Crystal record: Ti2CuAl3 (Cm)

The starting structure is that of Al (Fm-3m), with 1/3 of the Al replaced by Ti and 1/6 of the Al replaced by Cu in one ordered arrangement.

PBE: plane-wave DFT (Quantum ESPRESSO), gave the structure
SevenNet-0: machine-learned potential, relaxed for itself

Computing times, on virtual CPUs of a shared server
Method | k-points | One run
PBE (Quantum ESPRESSO) | 11×11×7 | 2.9 min on 8 CPUs
r2SCAN (VASP) | 11×11×7 | not given
SevenNet-0 | n/a | under 1 s on 1 CPU
One run is the wall time to compute the 6-atom cell from scratch, at fixed geometry with those k-points, plus any analysis of its bands, orbitals and charges, which differs between methods.

The density of states is a broadened average over interpolated bands, and can be 20% or more from the value at the Fermi level itself.

{"space_group": "Cm (No. 8)", "abc_angstrom": [9.098, 3.836, 5.633], "angles": [90, 110.51, 90], "sites": [["Al", "2a", 0.002, 0, 0.0044], ["Al", "2a", 0.992, 0, 0.4875], ["Al", "2a", 0.6754, 0, 0.842], ["Ti", "2a", 0.6572, 0, 0.3367], ["Ti", "2a", 0.3424, 0, 0.6667], ["Cu", "2a", 0.331, 0, 0.1627]]}

At 0 K, SevenNet-0 finds no imaginary vibration in a supercell of 48 atoms.

Property | PBE | SevenNet-0
Formation energy (eV/atom) | −0.326 | −0.386
Volume per atom (Å³) | 15.35 | 15.29
Bulk modulus (GPa) | n/a | 110
Density of states at E_F (states/eV per atom) | 0.74 | n/a

It has no band gap in PBE, and the states at the Fermi level are mainly Ti d. The force field EAM disagrees on the bulk modulus, giving 76 GPa.